Relaxed structures: HfSi3C2Ge2

In HfSi3C2Ge2 at 4 GPa, every Hf atom was replaced by Nb, Ta or Pb. Each began in the structure of HfSi3C2Ge2, and the atoms and the lattice relaxed at 4 GPa within its symmetry.

NbSi3C2Ge2 (P3m1), at 4 GPa, relaxed in PBE (GPAW):
{"group": "P3m1", "cell": {"a": 3.077, "c": 13.794}, "sites": [["C", "1b", "1/3", "2/3", 0.9005], ["C", "1c", "2/3", "1/3", 0.7177], ["Ge", "1b", "1/3", "2/3", 0.4535], ["Ge", "1c", "2/3", "1/3", 0.1209], ["Nb", "1b", "1/3", "2/3", 0.267], ["Si", "1b", "1/3", "2/3", 0.7631], ["Si", "1c", "2/3", "1/3", 0.5805], ["Si", "1c", "2/3", "1/3", 0.9468]]}

TaSi3C2Ge2 (P3m1), at 4 GPa, relaxed in PBE (GPAW):
{"group": "P3m1", "cell": {"a": 3.074, "c": 13.816}, "sites": [["C", "1b", "1/3", "2/3", 0.9004], ["C", "1c", "2/3", "1/3", 0.7179], ["Ge", "1b", "1/3", "2/3", 0.4548], ["Ge", "1c", "2/3", "1/3", 0.1202], ["Si", "1b", "1/3", "2/3", 0.7631], ["Si", "1c", "2/3", "1/3", 0.5807], ["Si", "1c", "2/3", "1/3", 0.9465], ["Ta", "1b", "1/3", "2/3", 0.2665]]}

PbSi3C2Ge2 (P3m1), at 4 GPa, relaxed in PBE (GPAW):
{"group": "P3m1", "cell": {"a": 3.168, "c": 14.663}, "sites": [["C", "1b", "1/3", "2/3", 0.8901], ["C", "1c", "2/3", "1/3", 0.719], ["Ge", "1b", "1/3", "2/3", 0.4833], ["Ge", "1c", "2/3", "1/3", 0.0993], ["Pb", "1b", "1/3", "2/3", 0.2743], ["Si", "1b", "1/3", "2/3", 0.7609], ["Si", "1c", "2/3", "1/3", 0.5903], ["Si", "1c", "2/3", "1/3", 0.9328]]}
